Trigonal RbKZn2P2 from first principles

The starting structure is a calculated one from the Open Quantum Materials Database.

The geometry is from HSE06 (VASP, 450 eV cutoff) under symmetry constraints. Values from r2SCAN (VASP) follow a separate relaxation.

Computing times, on virtual CPUs of a shared Intel Xeon server
Method | k-points | One run
HSE06 (VASP) | 5×5×2 | 6.6 min on 4 CPUs
r2SCAN (VASP) | 7×7×3 | 3.2 min on 1 CPU
revTPSS (VASP) | 7×7×3 | 2.6 min on 2 CPUs
M06-SX (VASP) | 4×4×2 | 7.7 min on 1 CPU
One run is the wall time to compute the 6-atom cell from scratch, at fixed geometry with those k-points, plus any analysis of its bands, orbitals and charges, which differs between methods. Semilocal runs correct the energies, forces and stresses of HSE06 (VASP) for a coarse k-mesh, and a single run's time leaves them out.

The formation energy's elemental references include orthorhombic P. A mobility here is the drift mobility that phonons alone allow, with no impurities, defects or alloy disorder; a Hall mobility can be 0.6 to 2 times that. It is from the Boltzmann equation at its own method's geometry, with bands fitted to a separate HSE06 run and spin–orbit coupling added. The phonons and couplings are PBEsol's, as the program for them takes no meta-GGA. The phonons are adjusted to match the speeds of sound and zone-centre vibrations of that method, and PBEsol's permittivity is lowered by a rule tuned to measured ones. In tests with r2SCAN the mobility was 0.7 to 1.2 times the highest measured one for the purest crystals (Si, Ge, GaAs and InP). Across 33 crystals this ratio was typically 1.3, as it was with PBEsol, and between 0.8 and 5 in four cases out of five. A change of under about 10% can be numerical.

The crystal is trigonal (P-3m1). Its primitive cell in POSCAR format:
RbKZn2P2
1.0
4.1019 0 0
-2.051 3.5523 0
0 0 10.5592
P K Zn Rb
2 1 2 1
Direct
0.3333 0.6667 0.7421
0.6667 0.3333 0.2579
0 0 0.5
0.3333 0.6667 0.2587
0.6667 0.3333 0.7413
0 0 0

Method | Band gap (eV) | Formation energy (eV/atom) | Volume per atom (Å³) | Electron mobility at 300 K (mean over directions), in cm²/(V s)
HSE06 | 1.52 | −0.493 | 25.64 | n/a
r2SCAN | 1.22 | −0.567 | 25.10 | 335

In HSE06 the gap is direct; the valence edge is mainly P p and Zn p; the conduction edge is mainly P s and Zn s. All-electron LDA (VWN) in the program FLEUR disagrees on the band gap, giving 0.58 eV. vdW-DF3-opt2 typically makes a semiconductor's gap 1.2 eV too narrow. VdW-DF3-opt2 in the program Quantum ESPRESSO disagrees on the band gap, giving 0.79 eV.

At 0 K, PBEsol in the program Quantum ESPRESSO finds no imaginary vibration at the zone centre.